Relaxed structures: LaYO3

Biaxial strain was applied to LaYO3 in the (0001) plane. Positive strain is tensile. Indices refer to the conventional cell of the ordered crystal (P-3m1). The atoms and the rest of the lattice relaxed, so that the only stress is the imposed one.

LaYO3 (P-3m1), -3% biaxial strain in the (0001) plane, relaxed in PBEsol (VASP):
{"group": "P-3m1", "cell": {"a": 3.663, "c": 12.25}, "sites": [["La", "2d", "1/3", "2/3", 0.3646], ["O", "2c", 0, 0, 0.2358], ["O", "2d", "1/3", "2/3", 0.0693], ["O", "2d", "1/3", "2/3", 0.5718], ["Y", "2d", "1/3", "2/3", 0.8824]]}

LaYO3 (P-3m1), -1.5% biaxial strain in the (0001) plane, relaxed in PBEsol (VASP):
{"group": "P-3m1", "cell": {"a": 3.72, "c": 12.037}, "sites": [["La", "2d", "1/3", "2/3", 0.3649], ["O", "2c", 0, 0, 0.2361], ["O", "2d", "1/3", "2/3", 0.0705], ["O", "2d", "1/3", "2/3", 0.5731], ["Y", "2d", "1/3", "2/3", 0.8824]]}

LaYO3 (P-3m1), +1.5% biaxial strain in the (0001) plane, relaxed in PBEsol (VASP):
{"group": "P-3m1", "cell": {"a": 3.833, "c": 11.61}, "sites": [["La", "2d", "1/3", "2/3", 0.3648], ["O", "2c", 0, 0, 0.2365], ["O", "2d", "1/3", "2/3", 0.0731], ["O", "2d", "1/3", "2/3", 0.576], ["Y", "2d", "1/3", "2/3", 0.882]]}

LaYO3 (P-3m1), +3% biaxial strain in the (0001) plane, relaxed in PBEsol (VASP):
{"group": "P-3m1", "cell": {"a": 3.89, "c": 11.387}, "sites": [["La", "2d", "1/3", "2/3", 0.3644], ["O", "2c", 0, 0, 0.2365], ["O", "2d", "1/3", "2/3", 0.0747], ["O", "2d", "1/3", "2/3", 0.5777], ["Y", "2d", "1/3", "2/3", 0.8815]]}

LaYO3 (P-3m1), +3% biaxial strain in the (0001) plane, other dimensions held, relaxed in PBEsol (VASP):
{"group": "P-3m1", "cell": {"a": 3.89, "c": 11.825}, "sites": [["La", "2d", "1/3", "2/3", 0.3663], ["O", "2c", 0, 0, 0.2368], ["O", "2d", "1/3", "2/3", 0.0719], ["O", "2d", "1/3", "2/3", 0.576], ["Y", "2d", "1/3", "2/3", 0.8835]]}
